Trigonal AgIn2BiI6 from first principles

This crystal was built from NaIn2BiI6 (R3) by replacing Na by Ag.

How was it computed?
The geometry is from HSE06 (our DFT code, 420 eV cutoff) under symmetry constraints. Values from r2SCAN (our DFT code) and the machine-learned potential PET-MAD-S 1.6 follow a separate relaxation.

Computing times, on virtual CPUs of a shared AMD EPYC server
Method | k-points | One run
HSE06 (our DFT code) | 3×3×3 | 80 s on 2 CPUs
r2SCAN (our DFT code) | 4×4×4 | 88 s on 1 CPU
TPSS (VASP) | 4×4×4 | not given
HISS (our DFT code) | 2×2×2 | 85 s on 1 CPU
PET-MAD-S 1.6 | n/a | under 1 s on 1 CPU
One run is the wall time to compute the 10-atom cell from scratch, at fixed geometry with those k-points, plus any analysis of its bands, orbitals and charges, which differs between methods. Semilocal runs correct the energies, forces and stresses of HSE06 (our DFT code) and HISS (our DFT code) for a coarse k-mesh, and a single run's time leaves them out.

A machine-learned potential finds that this structure, once disturbed, distorts and gains at least 18 meV per atom. Spin-orbit coupling is left out of the properties listed below, though the crystal holds Bi and I. The formation energy's elemental references include the I2 molecule.

Where are the atoms?
The crystal is trigonal (R3). Its primitive cell in fractional coordinates:
a, b, c = 8.508, 8.508, 8.508 Å; α, β, γ = 58.88°, 58.88°, 58.88°
Ag 0.9995 0.9995 0.9995
In 0.7118 0.7118 0.7118
In 0.2076 0.2076 0.2076
I 0.1699 0.3411 0.7649
I 0.3411 0.7649 0.1699
I 0.7649 0.1699 0.3411
I 0.6639 0.2729 0.851
I 0.2729 0.851 0.6639
I 0.851 0.6639 0.2729
Bi 0.5059 0.5059 0.5059

What is known of its stability?
At 0 K, HSE06 finds no imaginary vibration at the zone centre, though the hybrid HISS in our DFT code finds almost no stiffness against one strain.

What does the calculation predict?
Property | Method and value
Band gap (eV) | HSE06 gives 2.05, r2SCAN gives 1.64
Formation energy (eV/atom) | HSE06 gives −0.538, r2SCAN gives −0.595, PET-MAD-S 1.6 gives −0.591
Volume per atom (Å³) | HSE06 gives 42.44, r2SCAN gives 41.90, PET-MAD-S 1.6 gives 41.67
Bulk modulus (GPa) | PET-MAD-S 1.6 gives 17

In HSE06 the gap is indirect.